Computed properties of Cr4BC (P4/mbm)

This crystal was built from Cr2B (I4/mcm) by making a 2 + 2 superlattice of B and C (001) planes.

How was it computed?
We optimised the atoms and lattice with plane-wave r2SCAN in our DFT code, keeping the symmetry. For comparison we relaxed it with the hybrid HSE06 (our DFT code) and PBEsol (our DFT code).

Computing times, on virtual CPUs of a shared AMD EPYC server
Method | k-points | One run
r2SCAN (our DFT code) | 7×7×4 | 1.9 min on 1 CPU
r2SCAN (VASP) | 7×7×4 | not given
PBEsol (our DFT code) | 7×7×4 | 64 s on 1 CPU
r2SCAN+rVV10 (our DFT code) | 7×7×4 | 83 s on 1 CPU
HSE06 (our DFT code) | 7×7×4 | 94 s on 12 CPUs
HSE12 (our DFT code) | 7×7×4 | 1.9 min on 12 CPUs
One run is the wall time to compute the 24-atom cell from scratch, at fixed geometry with those k-points, plus any analysis of its bands, orbitals and charges, which differs between methods.

The properties listed below are for a state with no moment on Cr. The formation energy's elemental references include diamond-cubic C. HSE06 tends to make a metal's bands too wide and its moments too large, so a GGA is often nearer to measurement. The density of states is a broadened average over interpolated bands, and can be 20% or more from the value at the Fermi level itself.

What does the calculation predict?
Property | r2SCAN | HSE06 | PBEsol
Formation energy (eV/atom) | −0.023 | 0.524 | −0.241
Volume per atom (Å³) | 9.02 | 8.82 | 8.90
Bulk modulus (GPa) | n/a | n/a | 332
Density of states within 0.4 eV of E_F (states/eV per atom) | 0.78 | 0.51 | 0.84
Shear modulus (GPa) | n/a | n/a | 176
Debye temperature from elasticity (K) | n/a | n/a | 793

It has no band gap in r2SCAN, and the states at the Fermi level are mainly Cr d. It has none in HSE06 or HSE12 either. The machine-learned potential SevenNet-0 disagrees on the shear modulus, giving 102 GPa.

What is known of its stability?
At 0 K, PBEsol finds it unstable, with imaginary vibration at the zone centre (down to 42i cm⁻¹).

Where are the atoms?
{"space_group": "P4/mbm (No. 127)", "abc_angstrom": [5.034, 5.034, 8.543], "angles": [90, 90, 90], "sites": [["C", "4e", 0, 0, 0.3592], ["B", "4e", 0, 0, 0.1201], ["Cr", "8k", 0.1678, 0.3322, 0.2518], ["Cr", "4g", 0.3366, 0.1634, 0], ["Cr", "4h", 0.325, 0.175, 0.5]]}